Relaxed structures: RuFeIr3

Films of RuFeIr3 were cut with (001) or (100) faces. Each has the bulk's composition, and bare surfaces. Indices refer to the conventional cell of the ordered crystal (C2/m). The in-plane lattice was held at the bulk's, and all atoms relaxed.

The (001) surface of RuFeIr3 (C2/m), 10.2 Å film, spin-polarized, relaxed in PBEsol:
10
Lattice="2.6936 0 0 -1.3468 4.8701 0 0 0 21.4457" pbc="T T F"
Ru 1.347 1.656 6.611
Ir 1.347 4.314 6.867
Ir 0 2.77 8.598
Ir 1.347 0.516 8.956
Fe 1.347 3.905 10.564
Fe 0 1.604 10.882
Ir 1.347 0.123 12.489
Ir 1.347 2.739 12.848
Ir 0 1.195 14.579
Ru 0 3.853 14.835

The (100) surface of RuFeIr3 (C2/m), 9.7 Å film, spin-polarized, relaxed in PBEsol:
20
Lattice="10.1783 0 0 0 2.6936 0 0 0 22.0989" pbc="T T F"
Ir 3.416 1.347 6.655
Ir 9.098 0 6.909
Fe 5.308 0 7.626
Ru 0.932 1.347 7.801
Ir 7.356 1.347 8.36
Ir 3.076 0 8.826
Ru 9.532 0 9.401
Fe 5.144 1.347 9.766
Ir 1.461 1.347 10.435
Ir 7.138 0 10.671
Ir 3.652 0 11.428
Ir 9.329 1.347 11.664
Fe 5.646 1.347 12.333
Ru 1.258 0 12.698
Ir 7.713 0 13.273
Ir 3.434 1.347 13.739
Ru 9.858 1.347 14.298
Fe 5.482 0 14.473
Ir 1.692 0 15.19
Ir 7.374 1.347 15.444
